Orthorhombic NbMoIr2Co4 from first principles

NbMoIr2Co4 was derived from TaMoIr2Co4 (Amm2; itself made from TaMoCo6 by substitution) by replacing Ta by Nb.

The geometry is from r2SCAN (500 eV cutoff) under symmetry constraints. Values from the hybrid HSE06 and PBEsol follow a separate relaxation.

Computing times, on virtual CPUs of a shared AMD EPYC server
Method | k-points | One run
r2SCAN | 9×8×8 | 4.3 min on 2 CPUs
PBEsol | 9×8×8 | 2.3 min on 2 CPUs
r2SCAN (second run) | 9×8×8 | 3.1 min on 1 CPU
HSE06 | 7×7×7 | 2.1 min on 12 CPUs
PBEsol+DMFT (w2dynamics) | 10×8×8 | not given
One run is the wall time to compute the 8-atom cell from scratch, at fixed geometry with those k-points, plus any analysis of its bands, orbitals and charges, which differs between methods. DMFT's k-points and times are for primitive cells, which can have fewer atoms, and one run covers its bands and all the iterations of its loop.

r2SCAN tends to overstate a metal's moments. HSE06 tends to make a metal's bands too wide and its moments too large, so a GGA is often nearer to measurement. The density of states is a broadened average over interpolated bands, and can be 20% or more from the value at the Fermi level itself. Bulk NbMoIr2Co4 was computed with parallel spins. At its relaxed geometry under PBEsol, one antiparallel start ends within 15 meV per magnetic atom, so the true order is left open. That test may not hold for r2SCAN, which finds much larger moments.

The crystal is orthorhombic (Amm2). Its primitive cell in JSON:
{"lattice_angstrom": [[4.2317, 0.0, 0.0], [0.0, 2.6653, 4.5665], [0.0, -2.6653, 4.5665]], "species": ["Co", "Co", "Co", "Co", "Mo", "Nb", "Ir", "Ir"], "fractional": [[0.0, 0.8486, 0.3214], [0.0, 0.8381, 0.8381], [0.0, 0.3214, 0.8486], [0.5, 0.1634, 0.1634], [0.0, 0.3274, 0.3274], [0.5, 0.6652, 0.6652], [0.5, 0.163, 0.6729], [0.5, 0.6729, 0.163]]}

At 0 K, PBEsol finds no imaginary vibration at the zone centre.

Formation energy (eV/atom): r2SCAN gives −0.171, PBEsol gives −0.263
Spin moment per atom (μB): r2SCAN gives 0.40, HSE06 gives 0.88, PBEsol gives 0.06
Volume per atom (Å³): r2SCAN gives 12.88, PBEsol gives 12.51
Bulk modulus (GPa): r2SCAN gives 253, PBEsol gives 299
Density of states at E_F (states/eV per atom): r2SCAN gives 0.46, HSE06 gives 0.30, PBEsol gives 0.79

It has no band gap in r2SCAN. It has none in HSE06 either. Dynamical mean-field theory (PBEsol+DMFT in w2dynamics; U = 7.3 eV and J = 0.88 eV on Co d; U = 3.2 eV and J = 0.53 eV on Mo d; U = 3 eV and J = 0.48 eV on Nb d) describes the paramagnet at 600 K. Such results depend on U and J. The paramagnet is a Fermi liquid. It has a mass enhancement of 1.5 and no large unscreened d moment.